Relaxed structures: LiScPb2O6

In LiScPb2O6, a fraction x of the Pb atoms was replaced by Sn. Every composition used one cell of 10 atoms with 2 of these sites, and the atoms and the lattice relaxed.

LiScSnPbO6 (R3), relaxed in PBEsol:
{"group": "R3", "cell": {"a": 5.378, "c": 14.445}, "sites": [["Li", "3a", 0, 0, 0.9944], ["O", "9b", 0.0069, 0.302, 0.1171], ["O", "9b", 0.0403, 0.6796, 0.276], ["Pb", "3a", 0, 0, 0.7175], ["Sc", "3a", 0, 0, 0.5083], ["Sn", "3a", 0, 0, 0.2143]]}

LiScSnPbO6 (R3), relaxed in r2SCAN+rVV10:
{"group": "R3", "cell": {"a": 5.362, "c": 14.386}, "sites": [["Li", "3a", 0, 0, 0.0054], ["O", "9b", 0.0139, 0.706, 0.3903], ["O", "9b", 0.0374, 0.3659, 0.5497], ["Pb", "3a", 0, 0, 0.2829], ["Sc", "3a", 0, 0, 0.492], ["Sn", "3a", 0, 0, 0.7861]]}
